Relaxed structures: Ni5Si2

One point defect at a time was put into Ni5Si2: Si vacancy; Ni vacancy (12-fold site); Ni vacancy (13-fold site). The perfect cell has 28 atoms. Its lattice was held, and the atoms relaxed.

Ni5Si2 (Cccm), relaxed in r2SCAN+rVV10:
{"group": "Cccm", "cell": {"a": 5.642, "b": 10.983, "c": 4.854}, "sites": [["Ni", "4a", 0, 0, 0.25], ["Ni", "8h", 0, 0.229, 0.25], ["Ni", "8l", 0.1616, 0.4065, 0], ["Si", "8l", 0.233, 0.3831, 0.5]]}

A neutral Si vacancy in Ni5Si2 (Cccm), 28-atom cell, relaxed in r2SCAN:
27
Lattice="2.8279 -5.5084 0 5.6557 0 4.866 -5.6557 0 4.866" pbc="T T T"
Ni 2.849 -5.505 1.213
Ni 2.818 -2.967 1.219
Ni 0.028 -2.518 1.223
Ni 4.798 -4.487 2.433
Si 1.311 -4.236 2.433
Si 1.548 -1.263 2.433
Ni -1.915 -1.048 2.433
Ni 2.818 -2.967 3.647
Ni 0.028 -2.518 3.643
Ni 2.849 -5.505 3.653
Ni 0.929 -4.492 4.834
Ni -3.744 -1.007 4.822
Ni 6.585 -4.492 4.898
Si -1.307 -4.19 4.869
Si 4.348 -4.19 4.863
Si -1.51 -1.302 4.876
Si 4.146 -1.302 4.856
Ni 1.912 -1.007 4.91
Ni 2.812 -5.485 6.104
Ni 2.757 -3.026 6.093
Ni -0.011 -2.537 6.079
Ni 4.711 -4.491 7.299
Si 1.493 -1.335 7.299
Ni -1.883 -0.99 7.299
Ni 2.812 -5.485 8.494
Ni 2.757 -3.026 8.505
Ni -0.011 -2.537 8.519

A neutral Si vacancy in Ni5Si2 (Cccm), 28-atom cell, relaxed in PBEsol (doubtful: it relaxed to a cell whose proportions differ from the given one's by over 8%):
27
Lattice="2.8217 -5.5003 0 5.6434 0 4.8619 -5.6434 0 4.8619" pbc="T T T"
Ni 2.84 -5.494 1.214
Ni 2.818 -2.964 1.22
Ni 0.036 -2.517 1.22
Ni 4.802 -4.48 2.431
Si 1.3 -4.237 2.431
Si 1.549 -1.258 2.431
Ni -1.896 -1.065 2.431
Ni 2.84 -5.494 3.648
Ni 2.818 -2.964 3.641
Ni 0.036 -2.517 3.642
Ni -3.748 -1.015 4.824
Ni 0.935 -4.479 4.851
Ni 6.578 -4.479 4.873
Si -1.301 -4.187 4.864
Si 4.342 -4.187 4.86
Si -1.512 -1.298 4.869
Si 4.131 -1.298 4.855
Ni 1.895 -1.015 4.9
Ni 2.808 -5.476 6.099
Ni 2.735 -3.026 6.089
Ni -0.012 -2.53 6.076
Ni 4.687 -4.467 7.293
Si 1.498 -1.325 7.293
Ni -1.873 -0.98 7.293
Ni 2.808 -5.476 8.487
Ni 2.735 -3.026 8.497
Ni -0.012 -2.53 8.51

A neutral Si vacancy in Ni5Si2 (Cccm), 28-atom cell, relaxed in r2SCAN+rVV10:
27
Lattice="2.8211 -5.4917 0 5.6422 0 4.8539 -5.6422 0 4.8539" pbc="T T T"
Ni 2.842 -5.487 1.21
Ni 2.812 -2.957 1.217
Ni 0.035 -2.512 1.219
Ni 4.794 -4.472 2.427
Si 1.305 -4.227 2.427
Si 1.547 -1.256 2.427
Ni -1.903 -1.055 2.427
Ni 2.842 -5.487 3.644
Ni 2.812 -2.957 3.637
Ni 0.035 -2.512 3.635
Ni 0.929 -4.478 4.832
Si 4.134 -1.302 4.846
Ni -3.738 -1.004 4.81
Ni 6.571 -4.478 4.876
Si -1.304 -4.174 4.856
Si 4.339 -4.174 4.852
Si -1.508 -1.302 4.862
Ni 1.905 -1.004 4.897
Ni 2.804 -5.468 6.089
Ni 2.735 -3.022 6.079
Ni -0.007 -2.529 6.066
Ni 4.695 -4.471 7.281
Si 1.494 -1.327 7.281
Ni -1.876 -0.981 7.281
Ni 2.804 -5.468 8.473
Ni 2.735 -3.022 8.483
Ni -0.007 -2.529 8.496

A neutral Ni vacancy (12-fold site) in Ni5Si2 (Cccm), 28-atom cell, relaxed in r2SCAN:
27
Lattice="2.8279 -5.5084 0 5.6557 0 4.866 -5.6557 0 4.866" pbc="T T T"
Ni 2.906 -3.007 1.225
Ni -0.078 -2.502 1.225
Ni 0 0 1.257
Si 1.35 -4.198 2.408
Si 1.478 -1.31 2.408
Ni 4.705 -4.547 2.604
Ni -1.877 -0.961 2.604
Ni 2.829 -2.981 3.642
Ni -0.002 -2.527 3.642
Ni 0.969 -4.559 4.692
Ni 1.859 -0.95 4.692
Ni 6.556 -4.459 4.88
Si -1.281 -4.257 4.877
Si 4.292 -4.195 4.884
Si -1.464 -1.313 4.884
Si 4.109 -1.252 4.877
Ni -3.728 -1.049 4.88
Ni 0 0 6.048
Ni 2.783 -2.914 6.073
Ni 0.045 -2.594 6.073
Ni 4.755 -4.501 7.29
Si 1.31 -4.224 7.294
Si 1.518 -1.285 7.294
Ni -1.927 -1.007 7.29
Ni 2.849 -3.009 8.516
Ni -0.021 -2.499 8.516
Ni 0 0 8.524

A neutral Ni vacancy (12-fold site) in Ni5Si2 (Cccm), 28-atom cell, relaxed in PBEsol (doubtful: it relaxed to a cell whose proportions differ from the given one's by over 8%):
27
Lattice="2.8217 -5.5003 0 5.6434 0 4.8619 -5.6434 0 4.8619" pbc="T T T"
Ni 2.9 -3.003 1.224
Ni -0.078 -2.497 1.224
Ni 0 0 1.251
Si 1.349 -4.202 2.409
Si 1.473 -1.298 2.409
Ni 4.683 -4.528 2.593
Ni -1.861 -0.973 2.593
Ni 2.822 -2.974 3.639
Ni 0 -2.526 3.639
Ni 0.98 -4.541 4.697
Ni 1.842 -0.959 4.697
Ni 6.55 -4.439 4.875
Si -1.27 -4.258 4.875
Si 4.283 -4.197 4.876
Si -1.461 -1.303 4.876
Si 4.092 -1.242 4.875
Ni -3.729 -1.061 4.875
Ni 0 0 6.048
Ni 2.777 -2.913 6.067
Ni 0.045 -2.588 6.067
Ni 4.74 -4.488 7.282
Si 1.301 -4.22 7.288
Si 1.521 -1.28 7.288
Ni -1.918 -1.012 7.282
Ni 2.848 -3.008 8.509
Ni -0.026 -2.493 8.509
Ni 0 0 8.516

A neutral Ni vacancy (12-fold site) in Ni5Si2 (Cccm), 28-atom cell, relaxed in r2SCAN+rVV10:
27
Lattice="2.8211 -5.4917 0 5.6422 0 4.8539 -5.6422 0 4.8539" pbc="T T T"
Ni 2.897 -2.997 1.222
Ni -0.076 -2.495 1.222
Ni 0 0 1.254
Si 1.347 -4.187 2.403
Si 1.474 -1.304 2.403
Ni 4.689 -4.53 2.594
Ni -1.868 -0.962 2.594
Ni 2.823 -2.972 3.633
Ni -0.002 -2.52 3.633
Ni 0.972 -4.54 4.684
Ni 1.849 -0.951 4.684
Ni 6.544 -4.442 4.866
Si -1.275 -4.245 4.866
Si 4.282 -4.185 4.87
Si -1.461 -1.307 4.87
Si 4.096 -1.247 4.866
Ni -3.722 -1.049 4.866
Ni 0 0 6.034
Ni 2.778 -2.907 6.058
Ni 0.043 -2.584 6.058
Ni 4.74 -4.485 7.272
Si 1.304 -4.211 7.275
Si 1.517 -1.281 7.275
Ni -1.919 -1.007 7.272
Ni 2.843 -3.001 8.495
Ni -0.022 -2.491 8.495
Ni 0 0 8.503

A neutral Ni vacancy (13-fold site) in Ni5Si2 (Cccm), 28-atom cell, relaxed in r2SCAN:
27
Lattice="2.8279 -5.5084 0 5.6557 0 4.866 -5.6557 0 4.866" pbc="T T T"
Ni 2.831 -5.491 1.234
Ni 0.017 -2.53 1.213
Ni 2.812 -2.976 1.277
Ni -1.914 -1.021 2.408
Ni 4.775 -4.502 2.45
Si 1.337 -4.171 2.498
Si 1.488 -1.311 2.453
Ni -0.092 -2.534 3.638
Ni 2.804 -5.472 3.651
Si 4.308 -4.179 4.792
Ni 1.945 -1.038 4.753
Ni 0.898 -4.457 4.879
Ni 6.546 -4.522 4.883
Si -1.333 -4.221 4.889
Si -1.529 -1.262 4.888
Si 4.173 -1.321 4.861
Ni -3.752 -1.046 4.89
Ni 2.844 -2.98 6.019
Ni -0.023 -2.51 6.089
Ni -0.001 -0.002 6.065
Ni 4.751 -4.487 7.248
Si 1.343 -4.235 7.288
Si 1.522 -1.279 7.26
Ni -1.936 -1.068 7.418
Ni 2.833 -2.979 8.512
Ni 0.09 -2.536 8.529
Ni 0.025 0 8.513

A neutral Ni vacancy (13-fold site) in Ni5Si2 (Cccm), 28-atom cell, relaxed in PBEsol (doubtful: it relaxed to a cell whose proportions differ from the given one's by over 8%):
27
Lattice="2.8217 -5.5003 0 5.6434 0 4.8619 -5.6434 0 4.8619" pbc="T T T"
Ni 2.825 -5.482 1.232
Ni 0.016 -2.525 1.213
Ni 2.812 -2.974 1.274
Ni 4.753 -4.486 2.447
Si 1.493 -1.307 2.448
Ni -1.902 -1.024 2.408
Si 1.335 -4.162 2.502
Ni 2.8 -5.471 3.648
Ni -0.092 -2.528 3.635
Si 4.298 -4.172 4.784
Ni 1.93 -1.045 4.75
Ni 6.539 -4.509 4.884
Ni 0.909 -4.439 4.871
Si -1.322 -4.221 4.88
Si -1.532 -1.255 4.885
Si 4.158 -1.315 4.86
Ni -3.754 -1.053 4.883
Ni 2.832 -2.975 6.016
Ni -0.022 -2.506 6.083
Ni -0.002 -0.001 6.06
Ni 4.734 -4.474 7.242
Si 1.332 -4.236 7.283
Si 1.523 -1.273 7.253
Ni -1.92 -1.08 7.413
Ni 2.825 -2.976 8.504
Ni 0.089 -2.532 8.521
Ni 0.024 0 8.506

A neutral Ni vacancy (13-fold site) in Ni5Si2 (Cccm), 28-atom cell, relaxed in r2SCAN+rVV10:
27
Lattice="2.8211 -5.4917 0 5.6422 0 4.8539 -5.6422 0 4.8539" pbc="T T T"
Ni 2.824 -5.476 1.23
Ni 0.016 -2.521 1.21
Ni 2.811 -2.969 1.274
Ni 4.759 -4.487 2.443
Si 1.489 -1.31 2.448
Ni -1.906 -1.019 2.401
Si 1.335 -4.154 2.495
Ni 2.798 -5.456 3.642
Ni -0.093 -2.525 3.628
Ni 1.935 -1.036 4.744
Si 4.297 -4.161 4.777
Si 4.159 -1.319 4.848
Ni 6.533 -4.508 4.875
Ni 0.901 -4.439 4.866
Si -1.326 -4.21 4.874
Si -1.528 -1.257 4.876
Ni -3.747 -1.047 4.878
Ni 2.832 -2.97 6.004
Ni -0.023 -2.502 6.074
Ni -0.002 -0.001 6.05
Ni 4.737 -4.471 7.228
Si 1.521 -1.274 7.242
Si 1.336 -4.224 7.272
Ni -1.927 -1.069 7.399
Ni 2.826 -2.971 8.49
Ni 0.091 -2.529 8.508
Ni 0.025 -0.001 8.492
